Relaxed structures from a DFT study of interstitial Cr in GeAsSe (Pnna)

They can include metastable forms and reference structures, such as a clean host or a free molecule. Learned potentials proposed many of the starting structures, and made any amorphous part.

A periodic cell (16 As, 1 Cr, 16 Ge and 16 Se atoms, charge +6, net moment 2 μB), relaxed in DD-RSH-CAM:
49
Lattice="10.1717 0 0 0 10.1885 0 0 0 11.9088" pbc="T T T"
Se 5.156 8.882 1.131
Cr 4.745 1.311 1.177
Se 7.356 1.328 1.175
Se 0.567 8.544 1.263
As 9.837 4.104 1.521
As 2.954 5.776 1.476
As 8.153 5.868 1.464
Se 2.251 1.72 1.585
As 4.693 4.064 1.79
Ge 6.543 9.934 2.756
Ge 8.631 2.498 2.933
Ge 3.946 7.594 2.859
Ge 9.264 7.559 2.854
Ge 1.302 10.114 2.862
Ge 6.495 5.098 3.115
Ge 1.261 5.03 3.176
Ge 3.543 2.664 3.428
As 4.762 0.724 4.312
As 9.74 0.826 4.351
Se 5.568 6.82 4.413
As 8.131 9.129 4.378
As 2.958 9.211 4.429
Se 7.239 3.429 4.585
Se 0.376 6.657 4.612
Se 2.041 3.604 4.91
Se 2.775 6.589 6.873
Se 7.95 6.552 7.141
As 2.084 0.905 7.337
Se 4.896 3.404 7.347
As 0.315 9.348 7.436
As 5.963 9.943 7.361
Se 9.082 2.967 7.637
Ge 3.629 5.083 8.421
As 7.553 1.275 8.637
Ge 1.478 7.533 8.598
Ge 6.682 7.893 8.619
Ge 3.898 0.066 8.824
Ge 8.585 5.116 8.907
Ge 1.002 2.387 9.019
Ge 5.909 2.945 9.446
Ge 9.335 9.92 9.545
As 5.104 6.453 9.86
As 2.057 4.28 10.167
As 0.339 6.011 10.182
Se 3.127 8.436 10.202
Se 4.2 1.738 10.581
Se 7.948 8.388 10.618
As 6.829 4.822 10.7
Se 0.248 1.221 10.946

A periodic cell (16 As, 1 Cr, 16 Ge and 16 Se atoms, charge +3, net moment 3 μB), relaxed in DD-RSH-CAM:
49
Lattice="10.1717 0 0 0 10.1885 0 0 0 11.9088" pbc="T T T"
Cr 2.612 10.165 0.022
Se 4.934 8.973 1.144
Se 7.207 1.712 1.261
As 8.14 5.917 1.44
Se 0.507 8.754 1.406
As 9.848 4.184 1.584
As 4.665 4.251 1.617
As 2.919 5.966 1.592
Se 2.018 1.81 1.676
Ge 6.167 0.155 2.667
Ge 9.144 7.615 2.889
Ge 8.601 2.595 2.988
Ge 3.915 7.742 2.964
Ge 1.171 0.086 3.112
Ge 6.411 5.191 3.071
Ge 3.655 2.701 3.234
Ge 1.261 5.128 3.228
As 7.83 9.257 4.162
Se 5.623 6.953 4.433
As 4.718 0.92 4.511
As 9.506 0.883 4.512
Se 7.254 3.651 4.633
Se 0.316 6.764 4.634
As 2.943 9.363 4.563
Se 2.186 3.647 4.806
Se 2.942 6.536 7.114
As 2.163 0.805 7.343
Se 4.846 3.444 7.272
Se 8.062 6.542 7.305
As 0.394 9.245 7.407
As 5.803 9.305 7.415
Se 9.686 3.244 7.491
As 7.476 0.926 7.741
Ge 3.877 5.054 8.686
Ge 1.476 7.48 8.693
Ge 3.95 10.108 8.788
Ge 8.898 4.994 8.865
Ge 6.702 7.593 8.942
Ge 1.216 2.436 8.951
Ge 6.175 2.569 9.02
Ge 9.132 10.038 9.252
Se 3.143 8.367 10.226
As 2.222 4.208 10.323
As 0.479 5.93 10.312
As 5.458 5.994 10.337
Se 4.561 1.487 10.477
As 7.167 4.26 10.49
Se 8.086 8.491 10.666
Se 0.213 1.201 10.774

A periodic cell (16 As, 16 Ge and 16 Se atoms), relaxed in HSE06:
48
Lattice="10.1717 0 0 0 10.1885 0 0 0 11.9088" pbc="T T T"
Se 2.178 1.488 1.317
Se 7.221 1.501 1.323
Se 0.41 8.454 1.313
Se 5.468 8.454 1.332
As 4.697 4.113 1.605
As 9.779 4.119 1.581
As 2.966 5.836 1.588
As 8.04 5.838 1.567
Ge 1.276 10.077 2.784
Ge 6.344 10.077 2.797
Ge 3.577 2.43 2.985
Ge 8.658 2.436 2.963
Ge 4.04 7.533 2.989
Ge 9.139 7.531 2.957
Ge 1.268 4.991 3.176
Ge 6.363 5.001 3.183
As 4.676 0.762 4.404
As 9.766 0.767 4.372
As 2.928 9.21 4.392
As 8.029 9.203 4.368
Se 2.148 3.372 4.635
Se 7.278 3.398 4.639
Se 0.352 6.59 4.64
Se 5.462 6.611 4.646
Se 4.695 3.539 7.265
Se 9.783 3.539 7.285
Se 2.875 6.743 7.27
Se 7.991 6.758 7.283
As 2.124 0.945 7.537
As 7.225 0.942 7.542
As 0.387 9.383 7.532
As 5.483 9.384 7.518
Ge 3.786 5.144 8.73
Ge 8.878 5.147 8.747
Ge 6.103 2.618 8.938
Ge 1.49 7.707 8.939
Ge 6.577 7.712 8.935
Ge 1.011 2.607 8.961
Ge 3.803 0.061 9.117
Ge 8.887 0.064 9.138
As 2.105 4.31 10.343
As 7.182 4.314 10.34
As 0.37 6.031 10.33
As 5.447 6.032 10.313
Se 4.672 1.679 10.594
Se 9.76 1.675 10.619
Se 2.925 8.634 10.585
Se 7.984 8.648 10.6

A periodic cell (16 As, 16 Ge and 16 Se atoms), relaxed in DD-RSH-CAM:
48
Lattice="10.1717 0 0 0 10.1885 0 0 0 11.9088" pbc="T T T"
Se 2.213 1.516 1.338
Se 7.248 1.528 1.333
Se 0.448 8.478 1.331
Se 5.487 8.483 1.352
As 4.724 4.144 1.612
As 9.813 4.146 1.586
As 2.989 5.867 1.601
As 8.068 5.863 1.566
Ge 1.307 10.106 2.804
Ge 6.37 10.109 2.81
Ge 3.606 2.465 3.006
Ge 8.687 2.467 2.976
Ge 4.073 7.558 3.012
Ge 9.169 7.553 2.968
Ge 1.293 5.019 3.194
Ge 6.393 5.031 3.193
As 4.708 0.797 4.428
As 9.787 0.791 4.392
As 2.962 9.239 4.418
As 8.054 9.221 4.388
Se 2.173 3.401 4.655
Se 7.303 3.425 4.652
Se 0.369 6.61 4.664
Se 5.497 6.634 4.67
Se 4.705 3.522 7.28
Se 9.789 3.522 7.31
Se 2.871 6.711 7.264
Se 8.013 6.748 7.295
As 7.249 0.945 7.546
As 0.398 9.373 7.544
As 5.507 9.382 7.51
As 2.136 0.941 7.551
Ge 3.792 5.132 8.738
Ge 8.889 5.139 8.769
Ge 1.506 7.69 8.943
Ge 6.59 7.705 8.938
Ge 1.026 2.6 8.988
Ge 6.116 2.609 8.956
Ge 3.825 0.05 9.117
Ge 8.9 0.058 9.155
As 5.448 6.035 10.323
As 2.125 4.303 10.375
As 7.184 4.313 10.361
As 0.384 6.024 10.354
Se 4.688 1.663 10.603
Se 9.783 1.657 10.645
Se 2.958 8.611 10.58
Se 7.992 8.638 10.61

A periodic cell (16 As, 1 Cr, 16 Ge and 16 Se atoms, net moment 4 μB), relaxed in HSE06:
49
Lattice="10.1717 0 0 0 10.1885 0 0 0 11.9088" pbc="T T T"
Cr 4.026 0.222 0.625
Se 2.005 1.607 1.281
Se 0.366 8.566 1.349
Se 7.175 1.527 1.449
As 4.712 4.303 1.457
As 2.95 5.975 1.521
Se 5.547 8.557 1.458
As 9.786 4.165 1.601
As 8.096 5.917 1.596
Ge 1.258 10.164 2.835
Ge 3.779 2.414 2.851
Ge 8.65 2.524 3.03
Ge 4 7.583 3.035
Ge 9.189 7.58 3.027
Ge 6.383 10.154 3.044
Ge 1.342 5.022 3.141
Ge 6.34 5.074 3.12
As 9.787 0.867 4.446
As 2.904 9.26 4.436
Se 2.328 3.409 4.523
As 8.117 9.233 4.508
As 4.667 0.761 4.626
Se 7.228 3.505 4.649
Se 0.438 6.6 4.647
Se 5.447 6.635 4.65
Se 4.75 3.599 7.281
Se 9.8 3.596 7.292
Se 2.93 6.73 7.309
Se 7.983 6.752 7.314
As 2.079 0.969 7.45
As 5.556 9.411 7.379
As 7.28 0.972 7.488
As 0.393 9.358 7.515
Ge 3.836 5.149 8.808
Ge 8.895 5.178 8.788
Ge 3.826 0.079 8.915
Ge 1.02 2.619 8.942
Ge 6.194 2.652 8.903
Ge 1.507 7.701 8.934
Ge 6.542 7.731 8.958
Ge 8.895 0.052 9.109
Se 4.556 1.754 10.438
As 2.108 4.305 10.363
As 7.235 4.294 10.397
As 5.495 6.011 10.409
As 0.399 6.056 10.37
Se 3.069 8.673 10.5
Se 9.779 1.656 10.588
Se 8.019 8.659 10.601

A periodic cell (16 As, 1 Cr, 16 Ge and 16 Se atoms, charge +3, net moment 3 μB), relaxed in DD-RSH-CAM:
49
Lattice="10.1717 0 0 0 10.1885 0 0 0 11.9088" pbc="T T T"
Cr 3.668 10.149 0.213
Se 7.192 1.517 1.318
Se 0.51 8.612 1.317
Se 5.323 8.562 1.43
Se 2.222 1.647 1.518
As 8.081 5.896 1.518
As 4.719 4.176 1.643
As 9.795 4.159 1.57
As 2.962 5.874 1.634
Ge 9.184 7.603 2.898
Ge 1.237 10.167 2.93
Ge 6.346 10.177 2.889
Ge 8.611 2.511 2.953
Ge 3.684 2.596 3.208
Ge 1.248 5.027 3.208
Ge 6.408 5.097 3.178
Ge 3.96 7.524 3.154
As 9.691 0.866 4.429
As 8.044 9.213 4.378
As 4.707 0.819 4.545
As 2.914 9.291 4.511
Se 7.267 3.475 4.643
Se 0.376 6.695 4.614
Se 5.546 6.695 4.686
Se 2.138 3.492 4.753
Se 4.735 3.519 7.246
Se 2.838 6.656 7.184
Se 9.742 3.521 7.292
Se 8.057 6.734 7.304
As 2.009 0.882 7.372
As 5.665 9.359 7.355
As 7.336 0.978 7.521
As 0.296 9.297 7.468
Ge 3.842 0.016 8.737
Ge 3.809 5.131 8.693
Ge 8.879 5.115 8.793
Ge 1.409 7.598 8.818
Ge 1.045 2.595 8.903
Ge 6.178 2.635 8.897
Ge 6.621 7.697 8.919
Ge 8.914 0.037 9.165
Se 3.24 8.455 10.249
Se 4.372 1.718 10.331
As 2.127 4.295 10.318
As 5.468 6.009 10.291
As 7.182 4.274 10.413
As 0.385 6.013 10.372
Se 9.934 1.573 10.624
Se 7.928 8.691 10.637

A periodic cell (16 As, 1 Cr, 16 Ge and 16 Se atoms, net moment 4 μB), relaxed in DD-RSH-CAM:
49
Lattice="10.1717 0 0 0 10.1885 0 0 0 11.9088" pbc="T T T"
Cr 4.102 0.242 0.625
Se 2.023 1.624 1.304
Se 0.382 8.57 1.346
Se 7.167 1.502 1.454
As 4.712 4.284 1.46
As 2.95 5.961 1.523
Se 5.57 8.522 1.482
As 9.773 4.155 1.581
As 8.094 5.921 1.575
Ge 1.264 10.172 2.838
Ge 3.757 2.443 2.889
Ge 8.642 2.519 3.025
Ge 3.994 7.573 3.045
Ge 9.199 7.575 3.018
Ge 1.326 5.013 3.136
Ge 6.345 5.082 3.118
Ge 6.39 10.128 3.068
As 9.801 0.882 4.453
As 2.891 9.248 4.453
As 8.148 9.231 4.515
As 4.656 0.757 4.633
Se 2.3 3.426 4.553
Se 7.226 3.506 4.644
Se 0.435 6.592 4.648
Se 5.439 6.627 4.659
Se 4.75 3.627 7.264
Se 9.796 3.603 7.295
Se 2.929 6.732 7.303
Se 7.972 6.744 7.311
As 5.556 9.412 7.355
As 2.073 0.968 7.451
As 7.282 0.974 7.466
As 0.382 9.357 7.503
Ge 3.836 5.158 8.812
Ge 8.886 5.18 8.794
Ge 3.83 0.074 8.904
Ge 1.011 2.619 8.946
Ge 6.193 2.664 8.876
Ge 1.505 7.706 8.926
Ge 6.539 7.734 8.957
Ge 8.888 0.059 9.103
Se 4.561 1.77 10.404
As 2.107 4.303 10.37
As 7.234 4.28 10.405
As 5.502 6.008 10.419
As 0.399 6.06 10.367
Se 3.055 8.676 10.491
Se 9.777 1.649 10.596
Se 8.021 8.662 10.597
